Relaxed structures: Ga3Te2Se

In a sheet of Ga3Te2Se, one Te atom in 12 (site 4 of 4) was replaced by Cl, Sb or Bi. All runs used one cell of 36 atoms, in which the atoms and the in-plane lattice relaxed.

Cl substituting for Te (site 4 of 4) in a sheet of Ga3Te2Se, 1 in 12, relaxed in PBEsol:
36
Lattice="2.0326 -11.7889 0 10.3175 7.8486 0 0 0 18.5184" pbc="T T F"
Te 6.266 -4.989 6.496
Te 5.595 -1.056 6.489
Te 4.919 2.869 6.489
Te 3.058 -7.61 7.259
Te 2.366 -3.594 7.259
Se 9.303 -2.453 7.544
Se 8.635 1.489 7.533
Se 7.944 5.427 7.544
Cl 1.884 0.325 7.672
Ga 5.586 -7.137 7.899
Ga 4.906 -3.193 7.899
Ga 4.336 0.748 7.981
Ga 8.262 -4.645 8.179
Ga 7.609 -0.708 8.178
Ga 6.932 3.215 8.178
Ga 2.082 -5.711 8.88
Ga 2.742 -9.593 8.973
Ga 1.404 -1.832 8.973
Ga 10.091 1.74 9.529
Ga 10.74 -2.231 9.552
Ga 9.373 5.698 9.552
Ga 5.508 -7.14 10.322
Ga 4.832 -3.216 10.322
Ga 4.113 0.709 10.411
Ga 8.198 -4.656 10.59
Ga 7.543 -0.711 10.592
Ga 6.869 3.196 10.592
Se 10.586 -4.244 11.013
Se 9.935 -0.293 10.973
Se 9.264 3.603 10.973
Te 4.282 -9.344 11.143
Te 3.612 -5.447 11.073
Te 2.938 -1.55 11.143
Te 7.539 -6.797 11.984
Te 6.86 -2.859 11.984
Te 6.189 1.067 12.01

Sb substituting for Te (site 4 of 4) in a sheet of Ga3Te2Se, 1 in 12, spin-polarized, relaxed in PBEsol:
36
Lattice="2.0103 -11.6596 0 10.2613 7.7723 0 0 0 18.5184" pbc="T T F"
Te 6.249 -4.926 6.505
Te 5.588 -1.032 6.491
Te 4.92 2.844 6.491
Sb 1.584 0.273 7.095
Te 3.01 -7.502 7.297
Te 2.334 -3.583 7.297
Se 9.289 -2.395 7.591
Se 8.614 1.485 7.588
Se 7.951 5.368 7.591
Ga 4.069 0.702 7.833
Ga 5.554 -7.061 7.904
Ga 4.879 -3.146 7.904
Ga 8.238 -4.583 8.199
Ga 7.549 -0.697 8.202
Ga 6.88 3.184 8.202
Ga 2.805 -9.633 8.92
Ga 1.428 -1.643 8.92
Ga 2.09 -5.643 8.964
Ga 10.729 -2.15 9.598
Ga 10.036 1.73 9.597
Ga 9.389 5.619 9.598
Ga 5.476 -7.077 10.33
Ga 4.8 -3.157 10.33
Ga 4.152 0.716 10.27
Ga 8.16 -4.596 10.607
Ga 7.486 -0.704 10.61
Ga 6.818 3.17 10.61
Te 4.254 -9.283 11.133
Te 3.598 -5.383 11.136
Se 10.543 -4.185 11.06
Te 2.91 -1.488 11.133
Se 9.872 -0.294 11.058
Se 9.203 3.583 11.058
Te 7.485 -6.715 12.021
Te 6.814 -2.826 12.021
Te 6.133 1.057 12.023

Bi substituting for Te (site 4 of 4) in a sheet of Ga3Te2Se, 1 in 12, relaxed in PBEsol:
36
Lattice="1.988 -11.5303 0 10.411 7.7316 0 0 0 18.5184" pbc="T T F"
Te 6.306 -4.849 6.519
Te 5.716 -0.996 6.476
Te 5.052 2.853 6.476
Bi 1.632 0.281 6.99
Te 3.064 -7.473 7.279
Te 2.373 -3.462 7.279
Se 9.41 -2.345 7.596
Se 8.745 1.508 7.569
Se 8.082 5.361 7.596
Ga 4.167 0.719 7.798
Ga 5.605 -6.989 7.902
Ga 4.929 -3.068 7.902
Ga 8.316 -4.503 8.204
Ga 7.666 -0.656 8.197
Ga 7.004 3.185 8.197
Ga 2.074 -5.579 8.941
Ga 2.743 -9.541 9.017
Ga 1.378 -1.621 9.017
Ga 10.82 -2.097 9.627
Ga 10.164 1.752 9.582
Ga 9.493 5.599 9.627
Ga 4.217 0.727 10.241
Ga 5.508 -6.995 10.325
Ga 4.836 -3.095 10.325
Ga 8.211 -4.521 10.611
Ga 7.567 -0.661 10.605
Ga 6.909 3.156 10.605
Te 3.609 -5.314 11.103
Se 10.583 -4.112 11.098
Se 9.949 -0.244 11.068
Se 9.293 3.562 11.068
Te 4.28 -9.187 11.15
Te 2.945 -1.441 11.15
Te 7.512 -6.63 12.015
Te 6.846 -2.767 12.015
Te 6.18 1.065 12.015
